Relaxed structures: MgGeO2

A uniaxial stress strained MgGeO2 along [010]. Positive strain is tensile. Indices refer to the conventional cell of the ordered crystal (Cmc21). The atoms and the rest of the lattice relaxed, so that the only stress is the imposed one.

MgGeO2 (Cmc21), -0.75% uniaxial strain along [010], relaxed in rev-vdW-DF2 (VASP):
{"group": "Cmc2_1", "cell": {"a": 4.299, "b": 4.477, "c": 9.975}, "sites": [["Ge", "4a", 0, 0.1773, 0.0016], ["Mg", "4a", 0, 0.2958, 0.7285], ["O", "4a", 0, 0.2297, 0.1981], ["O", "4a", 0, 0.2437, 0.5303]]}

MgGeO2 (Cmc21), +0.75% uniaxial strain along [010], relaxed in rev-vdW-DF2 (VASP):
{"group": "Cmc2_1", "cell": {"a": 4.285, "b": 4.545, "c": 9.928}, "sites": [["Ge", "4a", 0, 0.1754, 0.0016], ["Mg", "4a", 0, 0.3036, 0.7287], ["O", "4a", 0, 0.2317, 0.1979], ["O", "4a", 0, 0.2394, 0.5303]]}

MgGeO2 (Cmc21), +1.5% uniaxial strain along [010], relaxed in rev-vdW-DF2 (VASP):
{"group": "Cmc2_1", "cell": {"a": 4.278, "b": 4.578, "c": 9.907}, "sites": [["Ge", "4a", 0, 0.1751, 0.0016], ["Mg", "4a", 0, 0.3072, 0.7288], ["O", "4a", 0, 0.2334, 0.1978], ["O", "4a", 0, 0.2368, 0.5303]]}

MgGeO2 (Cmc21), +1.5% uniaxial strain along [010], other dimensions held, relaxed in rev-vdW-DF2 (VASP):
{"group": "Cmc2_1", "cell": {"a": 4.291, "b": 4.578, "c": 9.953}, "sites": [["Ge", "4a", 0, 0.177, 0.002], ["Mg", "4a", 0, 0.305, 0.7282], ["O", "4a", 0, 0.2348, 0.5307], ["O", "4a", 0, 0.2352, 0.1976]]}
